Relaxed structures: WMo

The crystal structure of WMo was changed from Cmm2 to Cmmm, CuPt type or CsCl type. The composition was held, and the atoms and the lattice relaxed within each structure's symmetry.

WMo (Cmm2), relaxed in LDA (GPAW):
{"group": "Cmm2", "cell": {"a": 3.118, "b": 4.406, "c": 17.677}, "sites": [["Mo", "2a", 0, 0, 0.9998], ["Mo", "2b", 0, 0.5, 0.124], ["Mo", "2b", 0, 0.5, 0.6256], ["Mo", "2b", 0, 0.5, 0.8756], ["W", "2a", 0, 0, 0.249], ["W", "2a", 0, 0, 0.5006], ["W", "2a", 0, 0, 0.7507], ["W", "2b", 0, 0.5, 0.3748]]}

WMo (Cmmm), relaxed in LDA (GPAW):
{"group": "Cmmm", "cell": {"a": 3.118, "b": 4.406, "c": 4.418}, "sites": [["Mo", "2a", 0, 0, 0], ["W", "2c", 0, 0.5, 0.5]]}

WMo (R-3m), unstable to distortion according to a learned potential, relaxed in LDA (GPAW):
{"group": "R-3m", "cell": {"a": 2.951, "c": 12.378}, "sites": [["Mo", "3a", 0, 0, 0], ["W", "3b", 0, 0, 0.5]]}

WMo (Pm-3m), relaxed in LDA (GPAW):
{"group": "Pm-3m", "cell": {"a": 3.12}, "sites": [["Mo", "1a", 0, 0, 0], ["W", "1b", 0.5, 0.5, 0.5]]}
